Relaxed structures: Cr2B

Hydrostatic pressure was applied to Cr2B. The atoms and the lattice relaxed at each pressure.

Cr2B (I4/mcm), relaxed in LDA (VASP):
{"group": "I4/mcm", "cell": {"a": 5.044, "c": 4.206}, "sites": [["B", "4a", 0, 0, 0.25], ["Cr", "8h", 0.1649, 0.3351, 0.5]]}

Cr2B (I4/mcm), at 1.5 GPa, relaxed in r2SCAN (our DFT code):
{"group": "I4/mcm", "cell": {"a": 5.101, "c": 4.238}, "sites": [["B", "4a", 0, 0, 0.25], ["Cr", "8h", 0.1659, 0.3341, 0.5]]}

Cr2B (I4/mcm), at 1.5 GPa, relaxed in PBEsol (our DFT code):
{"group": "I4/mcm", "cell": {"a": 5.077, "c": 4.228}, "sites": [["B", "4a", 0, 0, 0.25], ["Cr", "8h", 0.1652, 0.3348, 0.5]]}

Cr2B (I4/mcm), at 1.5 GPa, relaxed in LDA (VASP):
{"group": "I4/mcm", "cell": {"a": 5.036, "c": 4.2}, "sites": [["B", "4a", 0, 0, 0.25], ["Cr", "8h", 0.1648, 0.3352, 0.5]]}

Cr2B (I4/mcm), at 1.5 GPa, relaxed in r2SCAN-L (VASP):
{"group": "I4/mcm", "cell": {"a": 5.099, "c": 4.242}, "sites": [["B", "4a", 0, 0, 0.25], ["Cr", "8h", 0.1649, 0.3351, 0.5]]}

Cr2B (I4/mcm), at 1.5 GPa, relaxed in HSE06 (our DFT code):
{"group": "I4/mcm", "cell": {"a": 5.068, "c": 4.21}, "sites": [["B", "4a", 0, 0, 0.25], ["Cr", "8h", 0.1673, 0.3327, 0.5]]}

Cr2B (I4/mcm), at 3 GPa, relaxed in r2SCAN (our DFT code):
{"group": "I4/mcm", "cell": {"a": 5.093, "c": 4.231}, "sites": [["B", "4a", 0, 0, 0.25], ["Cr", "8h", 0.1658, 0.3342, 0.5]]}

Cr2B (I4/mcm), at 3 GPa, relaxed in PBEsol (our DFT code):
{"group": "I4/mcm", "cell": {"a": 5.069, "c": 4.222}, "sites": [["B", "4a", 0, 0, 0.25], ["Cr", "8h", 0.1652, 0.3348, 0.5]]}

Cr2B (I4/mcm), at 3 GPa, relaxed in LDA (VASP):
{"group": "I4/mcm", "cell": {"a": 5.029, "c": 4.194}, "sites": [["B", "4a", 0, 0, 0.25], ["Cr", "8h", 0.1647, 0.3353, 0.5]]}

Cr2B (I4/mcm), at 3 GPa, relaxed in r2SCAN-L (VASP):
{"group": "I4/mcm", "cell": {"a": 5.091, "c": 4.235}, "sites": [["B", "4a", 0, 0, 0.25], ["Cr", "8h", 0.1649, 0.3351, 0.5]]}

Cr2B (I4/mcm), at 3 GPa, relaxed in HSE06 (our DFT code):
{"group": "I4/mcm", "cell": {"a": 5.06, "c": 4.204}, "sites": [["B", "4a", 0, 0, 0.25], ["Cr", "8h", 0.1672, 0.3328, 0.5]]}

Cr2B (I4/mcm), at 4.5 GPa, relaxed in r2SCAN (our DFT code):
{"group": "I4/mcm", "cell": {"a": 5.085, "c": 4.225}, "sites": [["B", "4a", 0, 0, 0.25], ["Cr", "8h", 0.1657, 0.3343, 0.5]]}

Cr2B (I4/mcm), at 4.5 GPa, relaxed in PBEsol (our DFT code):
{"group": "I4/mcm", "cell": {"a": 5.062, "c": 4.215}, "sites": [["B", "4a", 0, 0, 0.25], ["Cr", "8h", 0.1651, 0.3349, 0.5]]}

Cr2B (I4/mcm), at 4.5 GPa, relaxed in LDA (VASP):
{"group": "I4/mcm", "cell": {"a": 5.022, "c": 4.188}, "sites": [["B", "4a", 0, 0, 0.25], ["Cr", "8h", 0.1647, 0.3353, 0.5]]}

Cr2B (I4/mcm), at 4.5 GPa, relaxed in r2SCAN-L (VASP):
{"group": "I4/mcm", "cell": {"a": 5.083, "c": 4.228}, "sites": [["B", "4a", 0, 0, 0.25], ["Cr", "8h", 0.1648, 0.3352, 0.5]]}

Cr2B (I4/mcm), at 4.5 GPa, relaxed in HSE06 (our DFT code):
{"group": "I4/mcm", "cell": {"a": 5.053, "c": 4.198}, "sites": [["B", "4a", 0, 0, 0.25], ["Cr", "8h", 0.1671, 0.3329, 0.5]]}
